Relaxed structures: Sr2Ag2NiO2Se2

In Sr2Ag2NiO2Se2, every Ni atom was replaced by Mn, Co, Cu or Pt. Each began in the structure of Sr2Ag2NiO2Se2, and the atoms and the lattice relaxed within its symmetry.

Sr2Ag2MnO2Se2 (I4/mmm), spin-polarized, relaxed in PBEsol:
{"group": "I4/mmm", "cell": {"a": 4.064, "c": 19.326}, "sites": [["Ag", "4d", 0, 0.5, 0.25], ["Mn", "2a", 0, 0, 0], ["O", "4c", 0, 0.5, 0], ["Se", "4e", 0, 0, 0.1515], ["Sr", "4e", 0, 0, 0.414]]}

Sr2Ag2CoO2Se2 (I4/mmm), spin-polarized, relaxed in PBEsol:
{"group": "I4/mmm", "cell": {"a": 3.967, "c": 19.869}, "sites": [["Ag", "4d", 0, 0.5, 0.25], ["Co", "2a", 0, 0, 0], ["O", "4c", 0, 0.5, 0], ["Se", "4e", 0, 0, 0.1539], ["Sr", "4e", 0, 0, 0.416]]}

Sr2Ag2CuO2Se2 (I4/mmm), relaxed in PBEsol:
{"group": "I4/mmm", "cell": {"a": 4.006, "c": 19.747}, "sites": [["Ag", "4d", 0, 0.5, 0.25], ["Cu", "2a", 0, 0, 0], ["O", "4c", 0, 0.5, 0], ["Se", "4e", 0, 0, 0.156], ["Sr", "4e", 0, 0, 0.4175]]}
